Crystal record: Ni2HfO4 (P21)

The starting structure is that of Zn2TiO4 (P4122), with Zn replaced by Ni, and Ti replaced by Hf.

Method
VASP relaxed the atoms and the lattice in PBE+U, with PBE PAW potentials (O, Ni_pv, Hf_pv), a 520 eV cutoff, Gaussian smearing of 0.05 eV, U = 6.2 eV on Ni d and 4×4×3 k-points along the computed cell's own vectors. r2SCAN was run once at that geometry, with no U, from the same starting spins. The spins are collinear and spin–orbit coupling is left out, so no moment has an orbital part. An atom's moment is the part within a sphere round it, so the atoms' moments needn't add up to the cell's. In a test, such moments on V to Ni lay typically 0.2 to 0.4 μB from measured ordered moments. In a test, a search of spin orders like the one below ended with antiparallel spins for three in four known antiferromagnets, and with parallel ones for seven in eight ferromagnets.

Computing times, on virtual CPUs of a shared server
Method | k-points | Work | Runs | Total CPU time
PBE+U (VASP) | 4×4×3 | 1 cell of 28 atoms, relaxed | 18 | 37 h
r2SCAN (VASP) | 4×4×3 | 1 cell of 28 atoms, fixed geometry | 1 | 2.1 h
A total includes any relaxation, mostly from another method's geometry, and further runs for band edges, spin states, other properties or references, whose cells and meshes can differ.

The relaxed crystal lies within 0.1 Å of the higher symmetry P41. In a test of crystals so near a higher symmetry, about one in twenty had stopped over 1 meV per atom short of its minimum. The PBE+U formation energy is against the pure elements, each relaxed by the same method but with no U on Ni. It includes the fitted corrections of Wang et al. (2021) that the Materials Project uses: −0.687 eV for each O and −2.541 eV for each Ni. In a test on known compounds, such values lay typically 0.05 eV per atom from measured enthalpies, and over 0.18 in one case of ten. It doesn't show whether the crystal is stable against other compounds.

Structure
The crystal is monoclinic (P21). Its 28-atom cell in POSCAR format:
Ni2HfO4
1.0
6.1313 0.0174 0
0.0174 6.1492 0
0 0 8.7243
O Ni Hf
16 8 4
Direct
0.9924 0.7567 0.2605
0.2423 0.9901 0.5121
0.7577 0.0099 0.0121
0.9929 0.2576 0.2438
0.0071 0.7424 0.7438
0.0076 0.2433 0.7605
0.7419 0.9918 0.4946
0.2581 0.0082 0.9946
0.5248 0.265 0.2361
0.7408 0.5256 0.4851
0.2592 0.4744 0.9851
0.5185 0.7514 0.2598
0.4815 0.2486 0.7598
0.4752 0.735 0.7361
0.2529 0.5169 0.5087
0.7471 0.4831 0.0087
0.257 0.2477 0.3745
0.7488 0.2557 0.6241
0.2512 0.7443 0.1241
0.743 0.7523 0.8745
0.0055 0.2355 0.0021
0.7658 0.0074 0.2531
0.2342 0.9926 0.7531
0.9945 0.7645 0.5021
0.5061 0.2268 0.9985
0.7753 0.5081 0.2471
0.2247 0.4919 0.7471
0.4939 0.7732 0.4985

Spin moments in μB, in the same order of atoms:
PBE+U: −0.03 0.03 0.03 0.02 0.02 −0.03 −0.02 −0.02 −0.02 0.02 0.02 −0.05 −0.05 −0.02 0.06 0.06 1.82 −1.82 −1.82 1.82 1.77 −1.77 −1.77 1.77 0.00 0.00 0.00 0.00
r2SCAN: 0.06 −0.05 −0.05 −0.05 −0.05 0.06 0.05 0.05 0.02 −0.02 −0.02 0.10 0.10 0.02 −0.10 −0.10 −1.69 1.69 1.69 −1.69 −1.65 1.65 1.65 −1.65 0.00 0.00 0.00 0.00

Results
Property | Method and value
Net spin moment of the 28-atom cell | PBE+U gives 0.00 μB, r2SCAN gives 0.08 μB
Formation energy | PBE+U gives −2.339 eV/atom
Volume | PBE+U gives 11.75 Å³ per atom

In PBE+U the state given has antiparallel spins that cancel, and a gap at the computed k-points. Its spins started with sizes of 3 μB on Ni. The crystal was first relaxed from a start with parallel spins, and two other patterns of signs were then tried at that geometry. The lower lay 2 meV per atom of Ni below the first state, so it was relaxed in its turn and is the one given. The first had parallel spins, with a net moment of 16.00 μB for this cell. So small a difference leaves the true order open. The relaxation kept the symmetry of the atoms and their starting spins. Any distortions of under 0.02 Å were then averaged out. The crystal started in the space group P4122 and ended in P21. That change may belong to this one state at 0 K, and need not be seen in a sample.